Relaxed structures: Pd2Ni2GeSi

One point defect at a time was put into Pd2Ni2GeSi: Pd vacancy (next to 4 Ge, 4 Ni, 4 Pd and 1 Si); Si-on-Pd antisite (next to 4 Ge, 4 Ni, 4 Pd and 1 Si); Ge-on-Pd antisite (next to 4 Ge, 4 Ni, 4 Pd and 1 Si). The perfect cell has 24 atoms. Its lattice was held, and the atoms relaxed.

A neutral Pd vacancy (next to 4 Ge, 4 Ni, 4 Pd and 1 Si) in Pd2Ni2GeSi (P4mm), 24-atom cell, relaxed in r2SCAN:
{"group": "I4mm", "cell": {"a": 7.137, "c": 12.282}, "sites": [["Ge", "8c", 0.2465, 0.2465, 0.3763], ["Ni", "8d", 0, 0.2496, 0.7504], ["Ni", "8d", 0, 0.2497, 0.2498], ["Pd", "2a", 0, 0, 0.9396], ["Pd", "4b", 0, 0.5, 0.4404], ["Pd", "8c", 0.2464, 0.2464, 0.5768], ["Si", "2a", 0, 0, 0.1339], ["Si", "2a", 0, 0, 0.6311], ["Si", "4b", 0, 0.5, 0.133]]}

A neutral Pd vacancy (next to 4 Ge, 4 Ni, 4 Pd and 1 Si) in Pd2Ni2GeSi (P4mm), 24-atom cell, relaxed in PBEsol:
{"group": "I4mm", "cell": {"a": 7.09, "c": 12.269}, "sites": [["Ge", "8c", 0.2459, 0.2459, 0.3773], ["Ni", "8d", 0, 0.2494, 0.7507], ["Ni", "8d", 0, 0.2496, 0.2499], ["Pd", "2a", 0, 0, 0.9386], ["Pd", "4b", 0, 0.5, 0.44], ["Pd", "8c", 0.2474, 0.2474, 0.577], ["Si", "2a", 0, 0, 0.1326], ["Si", "2a", 0, 0, 0.6294], ["Si", "4b", 0, 0.5, 0.1324]]}

A neutral Pd vacancy (next to 4 Ge, 4 Ni, 4 Pd and 1 Si) in Pd2Ni2GeSi (P4mm), 24-atom cell, relaxed in r2SCAN+rVV10:
{"group": "I4mm", "cell": {"a": 7.109, "c": 12.253}, "sites": [["Ge", "8c", 0.2461, 0.2461, 0.3765], ["Ni", "8d", 0, 0.2495, 0.7506], ["Ni", "8d", 0, 0.2496, 0.2499], ["Pd", "2a", 0, 0, 0.9392], ["Pd", "4b", 0, 0.5, 0.4402], ["Pd", "8c", 0.2467, 0.2467, 0.5768], ["Si", "2a", 0, 0, 0.1335], ["Si", "2a", 0, 0, 0.6303], ["Si", "4b", 0, 0.5, 0.1329]]}

A neutral Si-on-Pd antisite (next to 4 Ge, 4 Ni, 4 Pd and 1 Si) in Pd2Ni2GeSi (P4mm), 24-atom cell, relaxed in r2SCAN:
{"group": "I4mm", "cell": {"a": 7.137, "c": 12.282}, "sites": [["Ge", "8c", 0.2357, 0.2357, 0.8785], ["Ni", "8d", 0, 0.2421, 0.7389], ["Ni", "8d", 0, 0.255, 0.2644], ["Pd", "2a", 0, 0, 0.9453], ["Pd", "4b", 0, 0.5, 0.4451], ["Pd", "8c", 0.2334, 0.2334, 0.0817], ["Si", "2a", 0, 0, 0.1477], ["Si", "2a", 0, 0, 0.3938], ["Si", "2a", 0, 0, 0.6027], ["Si", "4b", 0, 0.5, 0.1355]]}

A neutral Si-on-Pd antisite (next to 4 Ge, 4 Ni, 4 Pd and 1 Si) in Pd2Ni2GeSi (P4mm), 24-atom cell, relaxed in PBEsol:
{"group": "I4mm", "cell": {"a": 7.09, "c": 12.269}, "sites": [["Ge", "8c", 0.2356, 0.2356, 0.8793], ["Ni", "8d", 0, 0.2423, 0.7393], ["Ni", "8d", 0, 0.2556, 0.2641], ["Pd", "2a", 0, 0, 0.9461], ["Pd", "4b", 0, 0.5, 0.4442], ["Pd", "8c", 0.2345, 0.2345, 0.0814], ["Si", "2a", 0, 0, 0.1472], ["Si", "2a", 0, 0, 0.3953], ["Si", "2a", 0, 0, 0.6025], ["Si", "4b", 0, 0.5, 0.1344]]}

A neutral Si-on-Pd antisite (next to 4 Ge, 4 Ni, 4 Pd and 1 Si) in Pd2Ni2GeSi (P4mm), 24-atom cell, relaxed in r2SCAN+rVV10:
{"group": "I4mm", "cell": {"a": 7.109, "c": 12.253}, "sites": [["Ge", "8c", 0.2358, 0.2358, 0.8787], ["Ni", "8d", 0, 0.2421, 0.7392], ["Ni", "8d", 0, 0.2552, 0.2643], ["Pd", "2a", 0, 0, 0.9453], ["Pd", "4b", 0, 0.5, 0.4448], ["Pd", "8c", 0.2336, 0.2336, 0.0816], ["Si", "2a", 0, 0, 0.1477], ["Si", "2a", 0, 0, 0.3941], ["Si", "2a", 0, 0, 0.6021], ["Si", "4b", 0, 0.5, 0.1353]]}

A neutral Ge-on-Pd antisite (next to 4 Ge, 4 Ni, 4 Pd and 1 Si) in Pd2Ni2GeSi (P4mm), 24-atom cell, relaxed in r2SCAN:
{"group": "I4mm", "cell": {"a": 7.137, "c": 12.282}, "sites": [["Ge", "2a", 0, 0, 0.4047], ["Ge", "8c", 0.2355, 0.2355, 0.8774], ["Ni", "8d", 0, 0.2439, 0.74], ["Ni", "8d", 0, 0.2562, 0.2616], ["Pd", "2a", 0, 0, 0.9453], ["Pd", "4b", 0, 0.5, 0.4437], ["Pd", "8c", 0.2349, 0.2349, 0.0808], ["Si", "2a", 0, 0, 0.1465], ["Si", "2a", 0, 0, 0.6131], ["Si", "4b", 0, 0.5, 0.1342]]}

A neutral Ge-on-Pd antisite (next to 4 Ge, 4 Ni, 4 Pd and 1 Si) in Pd2Ni2GeSi (P4mm), 24-atom cell, relaxed in PBEsol:
{"group": "I4mm", "cell": {"a": 7.09, "c": 12.269}, "sites": [["Ge", "2a", 0, 0, 0.4063], ["Ge", "8c", 0.2354, 0.2354, 0.8781], ["Ni", "8d", 0, 0.2442, 0.7405], ["Ni", "8d", 0, 0.2566, 0.2613], ["Pd", "2a", 0, 0, 0.9461], ["Pd", "4b", 0, 0.5, 0.4428], ["Pd", "8c", 0.2363, 0.2363, 0.0805], ["Si", "2a", 0, 0, 0.146], ["Si", "2a", 0, 0, 0.6131], ["Si", "4b", 0, 0.5, 0.133]]}

A neutral Ge-on-Pd antisite (next to 4 Ge, 4 Ni, 4 Pd and 1 Si) in Pd2Ni2GeSi (P4mm), 24-atom cell, relaxed in r2SCAN+rVV10:
{"group": "I4mm", "cell": {"a": 7.109, "c": 12.253}, "sites": [["Ge", "2a", 0, 0, 0.4047], ["Ge", "8c", 0.2355, 0.2355, 0.8776], ["Ni", "8d", 0, 0.2438, 0.7402], ["Ni", "8d", 0, 0.2564, 0.2617], ["Pd", "2a", 0, 0, 0.9454], ["Pd", "4b", 0, 0.5, 0.4434], ["Pd", "8c", 0.2351, 0.2351, 0.0808], ["Si", "2a", 0, 0, 0.1465], ["Si", "2a", 0, 0, 0.6123], ["Si", "4b", 0, 0.5, 0.134]]}
